Relaxed structures: BaAl2HfO6

In BaAl2HfO6, every Ba atom was replaced by Mg, Ca, Sr or Pb. Each began in the structure of BaAl2HfO6, and the atoms and the lattice relaxed within its symmetry.

SrAl2HfO6 (P4/mmm), unstable to distortion according to a learned potential, relaxed in r2SCAN (VASP):
{"group": "P4/mmm", "cell": {"a": 3.674, "c": 7.353}, "sites": [["Al", "2g", 0, 0, 0.2545], ["Hf", "1d", 0.5, 0.5, 0.5], ["O", "1a", 0, 0, 0], ["O", "1b", 0, 0, 0.5], ["O", "4i", 0, 0.5, 0.2835], ["Sr", "1c", 0.5, 0.5, 0]]}

PbAl2HfO6 (P4/mmm), unstable to distortion according to a learned potential, relaxed in r2SCAN (VASP):
{"group": "P4/mmm", "cell": {"a": 3.685, "c": 7.432}, "sites": [["Al", "2g", 0, 0, 0.2569], ["Hf", "1d", 0.5, 0.5, 0.5], ["O", "1a", 0, 0, 0], ["O", "1b", 0, 0, 0.5], ["O", "4i", 0, 0.5, 0.2873], ["Pb", "1c", 0.5, 0.5, 0]]}

SrAl2HfO6 (P4/mmm), held on the lattice of BaAl2HfO6, relaxed in r2SCAN (VASP):
{"group": "P4/mmm", "cell": {"a": 3.735, "c": 7.439}, "sites": [["Al", "2g", 0, 0, 0.2562], ["Hf", "1d", 0.5, 0.5, 0.5], ["O", "1a", 0, 0, 0], ["O", "1b", 0, 0, 0.5], ["O", "4i", 0, 0.5, 0.285], ["Sr", "1c", 0.5, 0.5, 0]]}

SrAl2HfO6 (P4/mmm), held on the lattice of BaAl2HfO6, relaxed in PBEsol (VASP):
{"group": "P4/mmm", "cell": {"a": 3.727, "c": 7.428}, "sites": [["Al", "2g", 0, 0, 0.2555], ["Hf", "1d", 0.5, 0.5, 0.5], ["O", "1a", 0, 0, 0], ["O", "1b", 0, 0, 0.5], ["O", "4i", 0, 0.5, 0.2852], ["Sr", "1c", 0.5, 0.5, 0]]}
